Crystal record: YMnNi (Pnma)

The starting structure is that of LuNiGa (Pnma), with Ga replaced by Mn, and Lu replaced by Y.

VASP relaxed the atoms and the lattice in PBE, with PBE PAW potentials (Mn_pv, Ni_pv, Y_sv), a 520 eV cutoff, Gaussian smearing of 0.1 eV and 4×7×4 k-points along the computed cell's own vectors. The spins are collinear and spin–orbit coupling is left out, so no moment has an orbital part. An atom's moment is the part within a sphere round it, so the atoms' moments needn't add up to the cell's. In a test, such moments on V to Ni lay typically 0.2 to 0.4 μB from measured ordered moments. In a test, a search of spin orders like the one below ended with antiparallel spins for three in four known antiferromagnets, and with parallel ones for seven in eight ferromagnets.

Computing times, on virtual CPUs of a shared Intel Xeon server
Method | k-points | Work | Runs | Total CPU time
PBE (VASP) | 4×7×4 | 1 cell of 12 atoms, relaxed | 6 | 7.4 h
A total includes any relaxation, mostly from another method's geometry, and further runs for band edges, spin states, other properties or references, whose cells and meshes can differ.

The PBE formation energy is against the pure elements, each relaxed by the same method, and has no fitted corrections. In a test on known compounds, such values lay typically 0.05 eV per atom from measured enthalpies, and over 0.18 in one case of ten. It doesn't show whether the crystal is stable against other compounds.

The crystal is orthorhombic, Pnma (No. 62), with a = 6.704 Å, b = 4.135 Å, c = 7.752 Å. These and the sites are of the conventional cell, and the computed one has 12 atoms.

Element | Site | Position | Spin moment in PBE (μB)
Mn | 4c | 0.1380, 1/4, 0.4371 | 3.38
Ni | 4c | 0.2749, 1/4, 0.1089 | 0.44
Y | 4c | 0.0263, 1/4, 0.8145 | −0.16

Net spin moment of the 12-atom cell: PBE gives 14.75 μB
Formation energy: PBE gives −0.173 eV/atom
Volume: PBE gives 17.91 Å³ per atom

In PBE the state given has parallel spins, and no gap or one of under 0.1 eV. Its spins started with sizes of 4 μB on Mn and 1.5 μB on Ni. The crystal was first relaxed from a start with parallel spins, and two other patterns of signs were then tried at that geometry. The first state is the one given. The nearest other had antiparallel spins that cancel, and lay 8 meV per atom of Mn or Ni above it. So small a difference leaves the true order open. The relaxation kept the symmetry of the atoms and their starting spins. Any distortions of under 0.02 Å were then averaged out.